Sc3RhAl3Si2 (P-62m)

Sc3RhAl3Si2 was modelled from Sc3NiAl3Si2 (P-62m) by replacing Ni by Rh.

Structure relaxed by r2SCAN in our DFT code. Also run on that structure: the hybrid HSE06 (our DFT code). Relaxed separately: PBEsol (our DFT code).

Computing times, on virtual CPUs of a shared AMD EPYC server
Method | k-points | One run
r2SCAN (our DFT code) | 6×6×8 | 55 s on 1 CPU
PBEsol (our DFT code) | 6×6×8 | 36 s on 1 CPU
rSCAN (GPAW) | 6×6×8 | not given
HSE06 (our DFT code) | 6×6×8 | 78 s on 6 CPUs
PBEsol+DMFT (w2dynamics) | 10×8×8 | not given
One run is the wall time to compute the 9-atom cell from scratch, at fixed geometry with those k-points, plus any analysis of its bands, orbitals and charges, which differs between methods. DMFT's k-points and times are for primitive cells, which can have fewer atoms, and one run covers its bands and all the iterations of its loop.

The resistivity is only the part that phonons cause in a perfect, ordered crystal, by the Boltzmann equation with harmonic phonons and no thermal expansion. In tests, half of 74 compounds measured 1.1 to 2 times r2SCAN's value, or 1.2 to 2.1 times PBEsol's, in part from their defects. A quarter measured more, carbides often several times as much, and a few about a third less than was computed. The mean over directions is the inverse of the mean conductivity, and is near a polycrystal's value. HSE06 tends to make a metal's bands too wide and its moments too large, so a GGA is often nearer to measurement. The density of states is a broadened average over interpolated bands, and can be 20% or more from the value at the Fermi level itself.

Property | r2SCAN | HSE06 | PBEsol
Formation energy (eV/atom) | −0.915 | n/a | −0.882
Volume per atom (Å³) | 16.96 | n/a | 16.68
Resistivity from phonons at 300 K (mean over directions), in μΩ cm | 41.0 | n/a | 38.3
Bulk modulus (GPa) | n/a | n/a | 118
Density of states at E_F (states/eV per atom) | 0.32 | 0.25 | 0.35

It has no band gap in r2SCAN. It has none in HSE06 either. Dynamical mean-field theory (PBEsol+DMFT in w2dynamics; U = 4.5 eV and J = 0.67 eV on Rh d) describes the paramagnet at 600 K. Such results depend on U and J. The paramagnet is a Fermi liquid. It has a mass enhancement of 1.0 and no large unscreened d moment.

At 0 K, r2SCAN finds no imaginary vibration in a supercell of 108 atoms.

The crystal is hexagonal (P-62m). Its primitive cell in extended XYZ format, in Å:
9
Lattice="6.5913 0 0 -3.2956 5.7082 0 0 0 4.0568" pbc="T T T"
Al -0.79 1.369 2.028
Al 1.581 0 2.028
Al 2.505 4.339 2.028
Si 3.296 1.903 2.028
Si 0 3.805 2.028
Sc -1.915 3.317 0
Sc 3.83 0 0
Sc 1.381 2.392 0
Rh 0 0 0